Tetragonal Ca2TlTaO6 from first principles

This crystal was built from Pb2InTaO6 (P4/mmm; itself made from PbTiO3 by substitution) by replacing Pb by Ca, then replacing In by Tl.

The geometry is from PBE (Quantum ESPRESSO, 80 Ry cutoff) under symmetry constraints. Single-point runs followed with the hybrid HSEsol (our DFT code). Values from the machine-learned potential SevenNet-0 and r2SCAN+D3(BJ) (our DFT code) follow a separate relaxation.

Computing times, on virtual CPUs of a shared Intel Xeon (Granite Rapids) server
Method | k-points | One run
PBE (Quantum ESPRESSO) | 7×7×3 | not given
r2SCAN+D3(BJ) (our DFT code) | 7×7×3 | 16 s on 1 CPU
HSEsol (our DFT code) | 4×4×2 | 3 min on 1 CPU
SevenNet-0 | n/a | under 1 s on 1 CPU
One run is the wall time to compute the 10-atom cell from scratch, at fixed geometry with those k-points, plus any analysis of its bands, orbitals and charges, which differs between methods.

A machine-learned potential finds that this structure, once disturbed, distorts and gains at least 228 meV per atom. Spin-orbit coupling is left out of the properties listed below, though the crystal holds Tl.

The crystal is tetragonal (P4/mmm). Its primitive cell in fractional coordinates:
a, b, c = 4.131, 4.131, 8.449 Å; α, β, γ = 90°, 90°, 90°
O 0 0.5 0
O 0.5 0 0
O 0.5 0.5 0.7284
O 0 0.5 0.5
O 0.5 0 0.5
O 0.5 0.5 0.2716
Tl 0.5 0.5 0
Ta 0.5 0.5 0.5
Ca 0 0 0.7831
Ca 0 0 0.2169

Ta has 6 O at 1.93 to 2.07 Å; Tl has 6 O at 2.07 to 2.29 Å.

Property | PBE | HSEsol | SevenNet-0 | r2SCAN+D3(BJ)
Band gap (eV) | 0.00 | 1.04 | n/a | 0.22
Formation energy (eV/atom) | −2.114 | n/a | −2.206 | −2.406
Volume per atom (Å³) | 14.42 | n/a | 14.26 | 13.96
Highest TO phonon at Γ (cm⁻¹) | n/a | n/a | 803 | 837

It has no band gap in PBE.

At 0 K, PBE in our DFT code finds it unstable, with imaginary vibration at the zone centre (down to 219i cm⁻¹).